Computed properties of Cd6TeS5 (P1)

Cd6TeS5 was built from CdTe (P3121) by replacing 83.3% of the Te by S in an ordered pattern.

The geometry is from PBEsol (our DFT code, 420 eV cutoff). Single-point runs followed with the hybrid HSE06 (our DFT code). Values from the machine-learned potential PET-OMat-S follow a separate relaxation.

Computing times, on virtual CPUs of a shared AMD EPYC server
Method | k-points | One run
PBEsol (our DFT code) | 6×6×6 | 2.6 min on 2 CPUs
r2SCAN (our DFT code) | 6×6×6 | 2.1 min on 2 CPUs
TASK (VASP) | 6×6×6 | not given
HSE06 (our DFT code) | 4×4×4 | 1.9 min on 4 CPUs
HSEsol (our DFT code) | 4×4×4 | 1.8 min on 4 CPUs
PET-OMat-S | n/a | under 1 s on 1 CPU
One run is the wall time to compute the 12-atom cell from scratch, at fixed geometry with those k-points, plus any analysis of its bands, orbitals and charges, which differs between methods.

The relaxed crystal lies within 0.1 Å of the higher symmetry C2. In a test of crystals so near a higher symmetry, about one in twenty had stopped over 1 meV per atom short of its minimum. Spin-orbit coupling is left out of the properties listed below, though the crystal holds Te. The formation energy's elemental references include the S8 molecule.

data_Cd6TeS5
_symmetry_space_group_name_H-M 'P1'
_symmetry_Int_Tables_number 1
_cell_length_a 4.125
_cell_length_b 7.039
_cell_length_c 10.378
_cell_angle_alpha 109.51
_cell_angle_beta 100.99
_cell_angle_gamma 91.4
loop_
_atom_site_label
_atom_site_fract_x
_atom_site_fract_y
_atom_site_fract_z
Cd1 0.3791 0.8166 0.6565
Cd2 0.7883 0.3398 0.6565
Cd3 0.916 0.9157 0.335
Cd4 0.413 0.4135 0.3315
Cd5 0.7609 0.2668 0.028
Cd6 0.2442 0.7487 0.9926
S1 0.1054 0.5958 0.1736
S2 0.5718 0.0782 0.1736
Te1 0.1641 0.1641 0.8327
S3 0.6655 0.6653 0.8335
S4 0.4961 0.9973 0.493
S5 0.9956 0.4982 0.4935

Property | PBEsol | HSE06 | PET-OMat-S
Band gap (eV) | 0.08 | 1.03 | n/a
Formation energy (eV/atom) | −0.491 | n/a | −0.486
Volume per atom (Å³) | 23.13 | n/a | 24.57
Bulk modulus (GPa) | n/a | n/a | 55

TASK in the program VASP disagrees on the band gap, giving 1.42 eV. r2SCAN in our DFT code disagrees on the formation energy, giving −0.665 eV/atom.

At 0 K, r2SCAN in our DFT code finds a vibration that is very soft or unstable. Its PBEsol energy of mixing from CdTe and CdS in the P3121 structure is +22 meV/atom.